Relaxed structures: GaTe

One point defect at a time was put into GaTe: Te-on-Ga antisite; Te vacancy. The perfect cell has 32 atoms. Its lattice was held, and the atoms relaxed.

A neutral Te-on-Ga antisite in GaTe (Fm-3m), 32-atom cell, relaxed in PBEsol (VASP):
{"group": "Im-3m", "cell": {"a": 11.598}, "sites": [["Ga", "6b", 0, 0, 0.5], ["Ga", "24h", 0, 0.2512, 0.2512], ["Te", "2a", 0, 0, 0], ["Te", "8c", 0.25, 0.25, 0.25], ["Te", "12d", 0, 0.25, 0.5], ["Te", "12e", 0, 0, 0.2613]]}

A neutral Te vacancy in GaTe (Fm-3m), 32-atom cell, relaxed in PBEsol (VASP):
{"group": "Im-3m", "cell": {"a": 11.598}, "sites": [["Ga", "8c", 0.25, 0.25, 0.25], ["Ga", "12d", 0, 0.25, 0.5], ["Ga", "12e", 0, 0, 0.258], ["Te", "6b", 0, 0, 0.5], ["Te", "24h", 0, 0.2496, 0.2496]]}
